Crystal record: Mg6ZnGa2 (P-62m)

Mg6ZnGa2 was derived from Mg6CuGa2 (P-62m) by replacing Cu by Zn.

r2SCAN: meta-GGA DFT (our DFT code), gave the structure
HSE06: hybrid DFT (our DFT code), relaxed for itself
PBEsol: plane-wave DFT (our DFT code), relaxed for itself
SevenNet-l3i5: machine-learned potential, relaxed for itself

Computing times, on virtual CPUs of a shared AMD EPYC server
Method | k-points | One run
r2SCAN (our DFT code) | 5×5×10 | 61 s on 1 CPU
PBEsol (our DFT code) | 5×5×10 | 35 s on 1 CPU
MS2 (GPAW) | 5×5×10 | not given
MS1 (VASP) | 5×5×10 | not given
HSE06 (our DFT code) | 5×5×10 | 82 s on 6 CPUs
SevenNet-l3i5 | n/a | under 1 s on 1 CPU
One run is the wall time to compute the 9-atom cell from scratch, at fixed geometry with those k-points, plus any analysis of its bands, orbitals and charges, which differs between methods.

r2SCAN: This metal's shear constants change too much with the k-mesh or smearing to give. HSE06 tends to make a metal's bands too wide and its moments too large, so a GGA is often nearer to measurement. The density of states is a broadened average over interpolated bands, and can be 20% or more from the value at the Fermi level itself.

The crystal is hexagonal (P-62m). Its primitive cell in POSCAR format:
Mg6ZnGa2
1.0
7.8227 0 0
-3.9114 6.7747 0
0 0 3.3013
Mg Zn Ga
6 1 2
Direct
0 0.621 0
0.621 0 0
0.379 0.379 0
0 0.2787 0.5
0.2787 0 0.5
0.7213 0.7213 0.5
0 0 0
0.6667 0.3333 0.5
0.3333 0.6667 0.5

Property | r2SCAN | HSE06 | PBEsol | SevenNet-l3i5
Formation energy (eV/atom) | −0.118 | −0.109 | −0.115 | −0.107
Volume per atom (Å³) | 19.44 | 19.87 | 19.37 | 20.02
Bulk modulus (GPa) | 51 | 47 | 48 | 46
Density of states at E_F (states/eV per atom) | 0.42 | 0.40 | 0.46 | n/a
Highest phonon at Γ (cm⁻¹) | n/a | 249 | 251 | 219

It has no band gap in r2SCAN, and the states at the Fermi level are mainly Ga p, Mg s and Mg p. It has none in HSE06 either.

At 0 K, PBEsol finds no imaginary vibration at the zone centre, though SevenNet-l3i5 finds it unstable, with imaginary vibration in a supercell of 36 atoms (down to 38i cm⁻¹).